Relaxed structures: AlP

Films of AlP with (001) faces were cut to different thicknesses. Each has the bulk's composition, and bare surfaces. The in-plane lattice was held at the bulk's, and all atoms relaxed.

The (001) surface of AlP (P42/mnm), 3.9 Å film, relaxed in HSE06 (our DFT code):
8
Lattice="6.6467 0 0 0 6.6467 0 0 0 14.9463" pbc="T T F"
P 5.436 1.211 6.314
P 1.211 5.436 6.314
Al 0.98 0.98 7.028
Al 5.667 5.667 7.028
Al 4.303 2.344 7.918
Al 2.344 4.303 7.918
P 2.112 2.112 8.632
P 4.534 4.534 8.632

The (001) surface of AlP (P42/mnm), 3.9 Å film, relaxed in PBEsol (VASP):
8
Lattice="6.6345 0 0 0 6.6345 0 0 0 14.9463" pbc="T T F"
P 5.42 1.215 6.292
P 1.215 5.42 6.292
Al 0.979 0.979 7.028
Al 5.656 5.656 7.028
Al 4.296 2.339 7.919
Al 2.339 4.296 7.919
P 2.103 2.103 8.654
P 4.532 4.532 8.654

The (001) surface of AlP (P42/mnm), 3.9 Å film, relaxed in r2SCAN (our DFT code):
8
Lattice="6.6452 0 0 0 6.6452 0 0 0 14.9463" pbc="T T F"
P 5.428 1.217 6.317
P 1.217 5.428 6.317
Al 0.975 0.975 7.022
Al 5.67 5.67 7.022
Al 4.298 2.347 7.925
Al 2.347 4.298 7.925
P 2.105 2.105 8.63
P 4.54 4.54 8.63

The (001) surface of AlP (P42/mnm), 7.8 Å film, relaxed in HSE06 (our DFT code):
16
Lattice="6.6467 0 0 0 6.6467 0 0 0 18.8389" pbc="T T F"
P 5.373 1.273 6.343
P 1.273 5.373 6.343
Al 0.944 0.944 6.907
Al 5.703 5.703 6.907
Al 4.536 2.111 8.35
Al 2.111 4.536 8.35
P 2.131 2.131 8.482
P 4.516 4.516 8.482
P 5.454 1.192 10.357
P 1.192 5.454 10.357
Al 1.212 1.212 10.489
Al 5.435 5.435 10.489
Al 4.267 2.379 11.932
Al 2.379 4.267 11.932
P 2.05 2.05 12.496
P 4.597 4.597 12.496

The (001) surface of AlP (P42/mnm), 7.8 Å film, relaxed in PBEsol (VASP):
16
Lattice="6.6345 0 0 0 6.6345 0 0 0 18.8389" pbc="T T F"
P 5.356 1.279 6.326
P 1.279 5.356 6.326
Al 0.941 0.941 6.914
Al 5.694 5.694 6.914
Al 4.533 2.102 8.347
Al 2.102 4.533 8.347
P 2.131 2.131 8.487
P 4.504 4.504 8.487
P 5.448 1.187 10.351
P 1.187 5.448 10.351
Al 1.215 1.215 10.492
Al 5.419 5.419 10.492
Al 4.258 2.376 11.925
Al 2.376 4.258 11.925
P 2.038 2.038 12.512
P 4.596 4.596 12.512

The (001) surface of AlP (P42/mnm), 7.8 Å film, relaxed in r2SCAN (our DFT code):
16
Lattice="6.6452 0 0 0 6.6452 0 0 0 18.8389" pbc="T T F"
P 5.367 1.278 6.343
P 1.278 5.367 6.343
Al 0.942 0.942 6.895
Al 5.704 5.704 6.895
Al 4.528 2.118 8.349
Al 2.118 4.528 8.349
P 2.123 2.123 8.479
P 4.522 4.522 8.479
P 5.445 1.2 10.359
P 1.2 5.445 10.359
Al 1.205 1.205 10.49
Al 5.44 5.44 10.49
Al 4.264 2.381 11.944
Al 2.381 4.264 11.944
P 2.045 2.045 12.496
P 4.6 4.6 12.496

The (001) surface of AlP (P42/mnm), 11.7 Å film, relaxed in HSE06 (our DFT code):
24
Lattice="6.6467 0 0 0 6.6467 0 0 0 22.7316" pbc="T T F"
P 5.371 1.275 6.349
P 1.275 5.371 6.349
Al 0.944 0.944 6.897
Al 5.703 5.703 6.897
Al 4.533 2.114 8.359
Al 2.114 4.533 8.359
P 2.13 2.13 8.474
P 4.517 4.517 8.474
Al 1.151 1.151 10.411
P 5.409 1.238 10.376
P 1.238 5.409 10.376
Al 5.496 5.496 10.411
Al 4.474 2.172 12.32
Al 2.172 4.474 12.32
P 2.086 2.086 12.356
P 4.561 4.561 12.356
P 5.453 1.194 14.257
P 1.194 5.453 14.257
Al 1.21 1.21 14.372
Al 5.437 5.437 14.372
Al 4.267 2.38 15.834
Al 2.38 4.267 15.834
P 2.048 2.048 16.383
P 4.599 4.599 16.383

The (001) surface of AlP (P42/mnm), 11.7 Å film, relaxed in PBEsol (VASP):
24
Lattice="6.6345 0 0 0 6.6345 0 0 0 22.7316" pbc="T T F"
P 5.353 1.281 6.331
P 1.281 5.353 6.331
Al 0.941 0.941 6.902
Al 5.693 5.693 6.902
Al 4.53 2.104 8.354
Al 2.104 4.53 8.354
P 2.129 2.129 8.479
P 4.506 4.506 8.479
Al 1.147 1.147 10.41
P 5.395 1.239 10.375
P 1.239 5.395 10.375
Al 5.488 5.488 10.41
Al 4.464 2.17 12.322
Al 2.17 4.464 12.322
P 2.078 2.078 12.357
P 4.557 4.557 12.357
P 5.446 1.189 14.253
P 1.189 5.446 14.253
Al 1.213 1.213 14.377
Al 5.422 5.422 14.377
Al 4.258 2.376 15.83
Al 2.376 4.258 15.83
P 2.036 2.036 16.401
P 4.598 4.598 16.401

The (001) surface of AlP (P42/mnm), 11.7 Å film, relaxed in r2SCAN (our DFT code):
24
Lattice="6.6452 0 0 0 6.6452 0 0 0 22.7316" pbc="T T F"
P 5.365 1.28 6.347
P 1.28 5.365 6.347
Al 0.941 0.941 6.884
Al 5.704 5.704 6.884
Al 4.526 2.119 8.358
Al 2.119 4.526 8.358
P 2.122 2.122 8.47
P 4.523 4.523 8.47
Al 1.147 1.147 10.411
P 5.403 1.242 10.375
P 1.242 5.403 10.375
Al 5.498 5.498 10.411
Al 4.47 2.175 12.32
Al 2.175 4.47 12.32
P 2.08 2.08 12.357
P 4.565 4.565 12.357
P 5.444 1.201 14.261
P 1.201 5.444 14.261
Al 1.203 1.203 14.374
Al 5.442 5.442 14.374
Al 4.264 2.381 15.848
Al 2.381 4.264 15.848
P 2.043 2.043 16.384
P 4.603 4.603 16.384

The (001) surface of AlP (P42/mnm), 15.6 Å film, relaxed in HSE06 (our DFT code):
32
Lattice="6.6467 0 0 0 6.6467 0 0 0 26.6242" pbc="T T F"
P 5.371 1.276 6.35
P 1.276 5.371 6.35
Al 0.944 0.944 6.896
Al 5.703 5.703 6.896
Al 4.534 2.112 8.362
Al 2.112 4.534 8.362
P 2.13 2.13 8.472
P 4.517 4.517 8.472
Al 1.149 1.149 10.405
P 5.407 1.239 10.381
P 1.239 5.407 10.381
Al 5.498 5.498 10.405
P 2.085 2.085 12.347
Al 4.471 2.175 12.329
Al 2.175 4.471 12.329
P 4.562 4.562 12.347
Al 1.148 1.148 14.295
P 5.409 1.238 14.277
P 1.238 5.409 14.277
Al 5.499 5.499 14.295
P 2.084 2.084 16.243
Al 4.473 2.174 16.219
Al 2.174 4.473 16.219
P 4.563 4.563 16.243
P 5.454 1.193 18.152
P 1.193 5.454 18.152
Al 1.211 1.211 18.262
Al 5.436 5.436 18.262
Al 4.267 2.38 19.728
Al 2.38 4.267 19.728
P 2.048 2.048 20.274
P 4.599 4.599 20.274

The (001) surface of AlP (P42/mnm), 15.6 Å film, relaxed in PBEsol (VASP):
32
Lattice="6.6345 0 0 0 6.6345 0 0 0 26.6242" pbc="T T F"
P 5.353 1.282 6.329
P 1.282 5.353 6.329
Al 0.941 0.941 6.898
Al 5.693 5.693 6.898
Al 4.532 2.103 8.355
Al 2.103 4.532 8.355
P 2.129 2.129 8.474
P 4.505 4.505 8.474
Al 1.145 1.145 10.401
P 5.394 1.241 10.378
P 1.241 5.394 10.378
Al 5.489 5.489 10.401
P 2.077 2.077 12.347
Al 4.461 2.173 12.327
Al 2.173 4.461 12.327
P 4.558 4.558 12.347
Al 1.144 1.144 14.297
P 5.394 1.24 14.277
P 1.24 5.394 14.277
Al 5.491 5.491 14.297
P 2.077 2.077 16.246
Al 4.462 2.172 16.223
Al 2.172 4.462 16.223
P 4.558 4.558 16.246
P 5.447 1.188 18.15
P 1.188 5.447 18.15
Al 1.214 1.214 18.27
Al 5.42 5.42 18.27
Al 4.258 2.376 19.726
Al 2.376 4.258 19.726
P 2.036 2.036 20.295
P 4.599 4.599 20.295

The (001) surface of AlP (P42/mnm), 15.6 Å film, relaxed in r2SCAN (our DFT code):
32
Lattice="6.6452 0 0 0 6.6452 0 0 0 26.6242" pbc="T T F"
P 5.365 1.28 6.347
P 1.28 5.365 6.347
Al 0.941 0.941 6.881
Al 5.704 5.704 6.881
Al 4.527 2.118 8.359
Al 2.118 4.527 8.359
P 2.122 2.122 8.466
P 4.523 4.523 8.466
Al 1.145 1.145 10.403
P 5.401 1.244 10.379
P 1.244 5.401 10.379
Al 5.5 5.5 10.403
P 2.08 2.08 12.346
Al 4.467 2.178 12.328
Al 2.178 4.467 12.328
P 4.565 4.565 12.346
Al 1.145 1.145 14.296
P 5.403 1.242 14.278
P 1.242 5.403 14.278
Al 5.501 5.501 14.296
P 2.079 2.079 16.246
Al 4.468 2.177 16.221
Al 2.177 4.468 16.221
P 4.566 4.566 16.246
P 5.445 1.2 18.158
P 1.2 5.445 18.158
Al 1.204 1.204 18.265
Al 5.441 5.441 18.265
Al 4.264 2.381 19.743
Al 2.381 4.264 19.743
P 2.042 2.042 20.278
P 4.603 4.603 20.278
